Monoclinic TaNbMo4P6 from first principles

The starting structure is that of MoP (P-6m2), with 1/6 of the Mo replaced by Nb and 1/6 of the Mo replaced by Ta in one ordered arrangement.

We optimised the atoms and lattice with plane-wave r2SCAN in our DFT code, keeping the symmetry. For comparison we relaxed it with PBEsol (our DFT code) and the machine-learned potential PET-OMAD-S.

Computing times, on virtual CPUs of a shared Intel Xeon (Granite Rapids) server
Method | k-points | One run
r2SCAN (our DFT code) | 7×7×7 | 3.2 min on 4 CPUs
r2SCAN (VASP) | 7×7×7 | not given
PBEsol (our DFT code) | 7×7×7 | 3 min on 2 CPUs
PET-OMAD-S | n/a | under 1 s on 1 CPU
One run is the wall time to compute the 12-atom cell from scratch, at fixed geometry with those k-points, plus any analysis of its bands, orbitals and charges, which differs between methods.

The density of states is a broadened average over interpolated bands, and can be 20% or more from the value at the Fermi level itself. The formation energy's elemental references include orthorhombic P. A review of the runs doubts the density of states, as the average over energy may be far from the value at the Fermi level itself, and can even change the other way.

The crystal is monoclinic (Cm). Its primitive cell in fractional coordinates:
a, b, c = 6.511, 6.511, 5.661 Å; α, β, γ = 115.78°, 115.78°, 59.36°
P 0.7479 0.2487 0.6636
P 0.0772 0.5896 0.0029
P 0.9182 0.4186 0.3336
P 0.4186 0.9182 0.3336
P 0.2487 0.7479 0.6636
P 0.5896 0.0772 0.0029
Nb 0.1672 0.1672 0.6684
Mo 0.0016 0.0016 0.9995
Mo 0.3334 0.3334 0.3326
Mo 0.6651 0.6651 0.6631
Mo 0.8333 0.8333 0.3353
Ta 0.4994 0.4994 0.0007

At 0 K, PET-OMAD-S finds no imaginary vibration at the zone centre.

Property | r2SCAN | PBEsol | PET-OMAD-S
Formation energy (eV/atom) | −0.807 | −0.850 | −0.850
Volume per atom (Å³) | 14.90 | 14.58 | 14.53
Bulk modulus (GPa) | n/a | n/a | 206
Density of states within 0.4 eV of E_F (states/eV per atom) | 0.43 | 0.43 | n/a

It has no band gap in r2SCAN, and the states at the Fermi level are mainly Mo d.